Relaxed structures: YIr2Si2

One point defect at a time was put into YIr2Si2: Y vacancy; Si-on-Ir antisite; N interstitial. The perfect cell has 25 atoms. Its lattice was held, and the atoms relaxed.

YIr2Si2 (I4/mmm), relaxed in r2SCAN:
{"group": "I4/mmm", "cell": {"a": 4.062, "c": 9.934}, "sites": [["Ir", "4d", 0, 0.5, 0.25], ["Si", "4e", 0, 0, 0.3778], ["Y", "2a", 0, 0, 0]]}

YIr2Si2 (I4/mmm), relaxed in r2SCAN+rVV10:
{"group": "I4/mmm", "cell": {"a": 4.052, "c": 9.909}, "sites": [["Ir", "4d", 0, 0.5, 0.25], ["Si", "4e", 0, 0, 0.3781], ["Y", "2a", 0, 0, 0]]}

A neutral Y vacancy in YIr2Si2 (I4/mmm), 25-atom cell, relaxed in r2SCAN:
{"group": "I4/m", "cell": {"a": 9.083, "c": 9.934}, "sites": [["Ir", "4d", 0, 0.5, 0.25], ["Ir", "16i", 0.0999, 0.2008, 0.2533], ["Si", "4e", 0, 0, 0.3777], ["Si", "16i", 0.0988, 0.7046, 0.1238], ["Y", "8h", 0.0999, 0.6956, 0.5]]}

A neutral Y vacancy in YIr2Si2 (I4/mmm), 25-atom cell, relaxed in LDA:
{"group": "I4/m", "cell": {"a": 8.974, "c": 9.839}, "sites": [["Ir", "4d", 0, 0.5, 0.25], ["Ir", "16i", 0.1, 0.201, 0.2536], ["Si", "4e", 0, 0, 0.3787], ["Si", "16i", 0.0986, 0.7049, 0.1225], ["Y", "8h", 0.0992, 0.6961, 0.5]]}

A neutral Y vacancy in YIr2Si2 (I4/mmm), 25-atom cell, relaxed in r2SCAN+rVV10:
{"group": "I4/m", "cell": {"a": 9.061, "c": 9.909}, "sites": [["Ir", "4d", 0, 0.5, 0.25], ["Ir", "16i", 0.0999, 0.2008, 0.2534], ["Si", "4e", 0, 0, 0.378], ["Si", "16i", 0.0988, 0.7048, 0.1234], ["Y", "8h", 0.0998, 0.6957, 0.5]]}

A neutral Si-on-Ir antisite in YIr2Si2 (I4/mmm), 25-atom cell, relaxed in r2SCAN:
{"group": "I-4", "cell": {"a": 9.083, "c": 9.934}, "sites": [["Ir", "2b", 0, 0, 0.5], ["Ir", "8g", 0.0977, 0.7036, 0.001], ["Ir", "8g", 0.1016, 0.7002, 0.4982], ["Si", "2a", 0, 0, 0], ["Si", "4f", 0, 0.5, 0.1277], ["Si", "8g", 0.0993, 0.202, 0.6264], ["Si", "8g", 0.1019, 0.2036, 0.8682], ["Y", "2d", 0, 0.5, 0.75], ["Y", "8g", 0.098, 0.1989, 0.2508]]}

A neutral Si-on-Ir antisite in YIr2Si2 (I4/mmm), 25-atom cell, relaxed in LDA:
{"group": "I-4", "cell": {"a": 8.974, "c": 9.839}, "sites": [["Ir", "2b", 0, 0, 0.5], ["Ir", "8g", 0.0975, 0.704, 0.0014], ["Ir", "8g", 0.1015, 0.6999, 0.4981], ["Si", "2a", 0, 0, 0], ["Si", "4f", 0, 0.5, 0.129], ["Si", "8g", 0.0993, 0.2023, 0.6273], ["Si", "8g", 0.1019, 0.204, 0.8665], ["Y", "2d", 0, 0.5, 0.75], ["Y", "8g", 0.0981, 0.1988, 0.2509]]}

A neutral Si-on-Ir antisite in YIr2Si2 (I4/mmm), 25-atom cell, relaxed in r2SCAN+rVV10:
{"group": "I-4", "cell": {"a": 9.061, "c": 9.909}, "sites": [["Ir", "2b", 0, 0, 0.5], ["Ir", "8g", 0.0977, 0.7037, 0.0011], ["Ir", "8g", 0.1015, 0.7001, 0.4983], ["Si", "2a", 0, 0, 0], ["Si", "4f", 0, 0.5, 0.1281], ["Si", "8g", 0.0994, 0.202, 0.6267], ["Si", "8g", 0.1018, 0.2036, 0.8678], ["Y", "2d", 0, 0.5, 0.75], ["Y", "8g", 0.0981, 0.199, 0.2509]]}

A neutral N interstitial in YIr2Si2 (I4/mmm), 25-atom cell, relaxed in r2SCAN:
{"group": "I4/m", "cell": {"a": 9.083, "c": 9.934}, "sites": [["Ir", "4d", 0, 0.5, 0.25], ["Ir", "16i", 0.1028, 0.2056, 0.2644], ["N", "2a", 0, 0, 0], ["Si", "4e", 0, 0, 0.1662], ["Si", "16i", 0.1028, 0.6922, 0.382], ["Y", "2b", 0, 0, 0.5], ["Y", "8h", 0.0925, 0.7202, 0]]}

A neutral N interstitial in YIr2Si2 (I4/mmm), 25-atom cell, relaxed in LDA:
26
Lattice="2.0067 -6.0202 -4.9195 -6.0202 -2.0067 -4.9195 -2.0067 6.0202 -4.9195" pbc="T T T"
Ir -4.013 -2.079 -12.309
Ir -5.96 -0.073 -12.159
Si -5.967 -2.138 -11.001
Y -4.167 -4.232 -9.85
Y -3.86 0.074 -9.85
Si -2.065 -6.146 -8.698
Si -5.967 -2.138 -8.698
Si -2.06 -2.021 -8.698
Si -5.962 1.987 -8.698
Si -2.007 1.934 -8.205
Ir -2.067 -4.086 -7.54
Ir 0 -2.019 -7.54
Ir -5.96 -0.073 -7.54
Ir -4.013 -2.079 -7.39
Ir -2.007 -0.133 -7.239
Ir -4.074 1.934 -7.239
Si 0 -4.086 -6.574
Si -3.955 -4.033 -6.082
Si -4.072 -0.126 -6.082
Si -4.067 3.999 -6.082
Y 1.86 -5.94 -4.93
N -0.001 -4.085 -4.93
Y -1.86 -2.233 -4.93
Y -2.007 1.934 -4.93
Ir -2.007 -0.133 -2.621
Ir 0 -2.019 -2.32

A neutral N interstitial in YIr2Si2 (I4/mmm), 25-atom cell, relaxed in r2SCAN+rVV10:
{"group": "I4/m", "cell": {"a": 9.061, "c": 9.909}, "sites": [["Ir", "4d", 0, 0.5, 0.25], ["Ir", "16i", 0.1029, 0.2056, 0.2645], ["N", "2a", 0, 0, 0], ["Si", "4e", 0, 0, 0.1663], ["Si", "16i", 0.1028, 0.6921, 0.3823], ["Y", "2b", 0, 0, 0.5], ["Y", "8h", 0.0925, 0.7204, 0]]}
